Relaxed structures: Au4AgIn

Superlattices of Au4AgIn and Au4CuIn were built with (100) interfaces. Each has n planes of Ag and then n of Cu, and n was varied. Indices refer to the conventional cell of the ordered crystal (Cmmm). On the tetragonal axes of the simpler crystal in which Ag and In aren't told apart, (100) is of the type {110}. Each stands free: its atoms and lattice relaxed, so the two kinds of layer share one in-plane lattice. The two pure crystals are given unstrained, in the same structure.

Au4AgIn (Cmmm), unstable to distortion according to a learned potential, relaxed in PBEsol:
{"group": "Cmmm", "cell": {"a": 4.844, "b": 9.069, "c": 4.82}, "sites": [["Ag", "2a", 0, 0, 0], ["Au", "4i", 0, 0.3333, 0], ["Au", "4j", 0, 0.1652, 0.5], ["In", "2c", 0, 0.5, 0.5]]}

Au4AgIn (Cmmm), unstable to distortion according to a learned potential, relaxed in HSE06:
{"group": "Cmmm", "cell": {"a": 4.884, "b": 9.227, "c": 4.857}, "sites": [["Ag", "2a", 0, 0, 0], ["Au", "4i", 0, 0.3337, 0], ["Au", "4j", 0, 0.1658, 0.5], ["In", "2c", 0, 0.5, 0.5]]}

Au4AgIn (Cmmm), unstable to distortion according to a learned potential, relaxed in HSE12s:
{"group": "Cmmm", "cell": {"a": 4.881, "b": 9.247, "c": 4.859}, "sites": [["Ag", "2a", 0, 0, 0], ["Au", "4i", 0, 0.3339, 0], ["Au", "4j", 0, 0.1659, 0.5], ["In", "2c", 0, 0.5, 0.5]]}

Au8CuAgIn2 (Pmmm), 1 + 1 superlattice, unstable to distortion according to a learned potential, relaxed in PBEsol:
{"group": "Pmmm", "cell": {"a": 4.756, "b": 4.772, "c": 9.108}, "sites": [["Ag", "1g", 0, 0.5, 0.5], ["Au", "2q", 0, 0, 0.3278], ["Au", "2r", 0, 0.5, 0.1592], ["Au", "2s", 0.5, 0, 0.1578], ["Au", "2t", 0.5, 0.5, 0.3339], ["Cu", "1a", 0, 0, 0], ["In", "1d", 0.5, 0, 0.5], ["In", "1f", 0.5, 0.5, 0]]}

Au8CuAgIn2 (Pmmm), 1 + 1 superlattice, unstable to distortion according to a learned potential, relaxed in HSE06:
{"group": "Pmmm", "cell": {"a": 4.791, "b": 4.8, "c": 9.285}, "sites": [["Ag", "1g", 0, 0.5, 0.5], ["Au", "2q", 0, 0, 0.3284], ["Au", "2r", 0, 0.5, 0.1587], ["Au", "2s", 0.5, 0, 0.158], ["Au", "2t", 0.5, 0.5, 0.3333], ["Cu", "1a", 0, 0, 0], ["In", "1d", 0.5, 0, 0.5], ["In", "1f", 0.5, 0.5, 0]]}

Au8CuAgIn2 (Pmmm), 1 + 1 superlattice, unstable to distortion according to a learned potential, relaxed in HSE12s:
{"group": "Pmmm", "cell": {"a": 4.793, "b": 4.802, "c": 9.296}, "sites": [["Ag", "1g", 0, 0.5, 0.5], ["Au", "2q", 0, 0, 0.3287], ["Au", "2r", 0, 0.5, 0.1588], ["Au", "2s", 0.5, 0, 0.1582], ["Au", "2t", 0.5, 0.5, 0.3332], ["Cu", "1a", 0, 0, 0], ["In", "1d", 0.5, 0, 0.5], ["In", "1f", 0.5, 0.5, 0]]}

Au8CuAgIn2 (Pmma), 2 + 2 superlattice, unstable to distortion according to a learned potential, relaxed in PBEsol:
{"group": "Pmma", "cell": {"a": 9.047, "b": 4.773, "c": 9.583}, "sites": [["Ag", "2e", 0.25, 0, 0.8784], ["Au", "4i", 0.0858, 0, 0.1365], ["Au", "4i", 0.0878, 0, 0.6176], ["Au", "4j", 0.083, 0.5, 0.8738], ["Au", "4j", 0.0921, 0.5, 0.3761], ["Cu", "2e", 0.25, 0, 0.3767], ["In", "2f", 0.25, 0.5, 0.1216], ["In", "2f", 0.25, 0.5, 0.6279]]}

Au8CuAgIn2 (Pmma), 2 + 2 superlattice, unstable to distortion according to a learned potential, relaxed in HSE06:
{"group": "Pmma", "cell": {"a": 9.172, "b": 4.824, "c": 9.664}, "sites": [["Ag", "2e", 0.25, 0, 0.8778], ["Au", "4i", 0.0866, 0, 0.1358], ["Au", "4i", 0.0877, 0, 0.6182], ["Au", "4j", 0.0826, 0.5, 0.8737], ["Au", "4j", 0.0916, 0.5, 0.3761], ["Cu", "2e", 0.25, 0, 0.3771], ["In", "2f", 0.25, 0.5, 0.1219], ["In", "2f", 0.25, 0.5, 0.6274]]}

Au4CuIn (Cmmm), unstable to distortion according to a learned potential, relaxed in PBEsol:
{"group": "Cmmm", "cell": {"a": 4.734, "b": 9.093, "c": 4.686}, "sites": [["Au", "4i", 0, 0.3365, 0], ["Au", "4j", 0, 0.159, 0.5], ["Cu", "2a", 0, 0, 0], ["In", "2c", 0, 0.5, 0.5]]}

Au4CuIn (Cmmm), unstable to distortion according to a learned potential, relaxed in HSE06:
{"group": "Cmmm", "cell": {"a": 4.711, "b": 9.451, "c": 4.672}, "sites": [["Au", "4i", 0, 0.3381, 0], ["Au", "4j", 0, 0.1591, 0.5], ["Cu", "2a", 0, 0, 0], ["In", "2c", 0, 0.5, 0.5]]}

Au4CuIn (Cmmm), unstable to distortion according to a learned potential, relaxed in HSE12s:
{"group": "Cmmm", "cell": {"a": 4.718, "b": 9.45, "c": 4.678}, "sites": [["Au", "4i", 0, 0.338, 0], ["Au", "4j", 0, 0.1594, 0.5], ["Cu", "2a", 0, 0, 0], ["In", "2c", 0, 0.5, 0.5]]}
